Ta2W3C5 (Amm2)

The starting structure is that of WC (P-6m2), with 2/5 of the W replaced by Ta in one ordered arrangement.

Structure relaxed by r2SCAN in a DFT program. Relaxed separately: PBEsol.

Computing times, on virtual CPUs of a shared Intel Xeon server
Method | k-points | One run
r2SCAN | 11×7×7 | 3.4 min on 1 CPU
PBEsol | 11×7×7 | 2.3 min on 1 CPU
r2SCAN+D3(BJ) | 11×7×7 | 2.1 min on 1 CPU
HSE06 | 10×7×7 | 2.2 min on 8 CPUs
HSEsol+SOC | 10×7×7 | 9.2 min on 16 CPUs
One run is the wall time to compute the 10-atom cell from scratch, at fixed geometry with those k-points, plus any analysis of its bands, orbitals and charges, which differs between methods.

The formation energy's elemental references include diamond-cubic C. The resistivity is only the part that phonons cause in a perfect, ordered crystal, by the Boltzmann equation with harmonic phonons and no thermal expansion. In tests, half of 74 compounds measured 1.1 to 2 times r2SCAN's value, or 1.2 to 2.1 times PBEsol's, in part from their defects. A quarter measured more, carbides often several times as much, and a few about a third less than was computed. Spin-orbit coupling is left out, and can matter with Ta or W: in tests with Ta, W, Re, Ir and Pt, leaving it out put the resistivity 4 to 36% low. The mean over directions is the inverse of the mean conductivity, and is near a polycrystal's value.

Method | Formation energy (eV/atom) | Volume per atom (Å³) | Resistivity from phonons at 300 K (mean over directions), in μΩ cm | Bulk modulus (GPa)
r2SCAN | −0.243 | 10.82 | 32.2 | n/a
PBEsol | −0.239 | 10.67 | 27.3 | 365

It has no band gap in r2SCAN, and the states at the Fermi level are mainly W d and Ta d. It has none in HSE06 or HSEsol+SOC either.

At 0 K, r2SCAN finds no imaginary vibration in a supercell of 200 atoms.

The crystal is orthorhombic (Amm2). Its primitive cell in fractional coordinates:
a, b, c = 2.848, 7.839, 7.839 Å; α, β, γ = 141.81°, 90°, 90°
C 0.5 0.3263 0.3263
C 0.5 0.7409 0.9408
C 0.5 0.1266 0.5316
C 0.5 0.5316 0.1266
C 0.5 0.9408 0.7409
Ta 0 0.3976 0.5999
Ta 0 0.5999 0.3976
W 0 0.0037 0.0037
W 0 0.7995 0.1997
W 0 0.1997 0.7995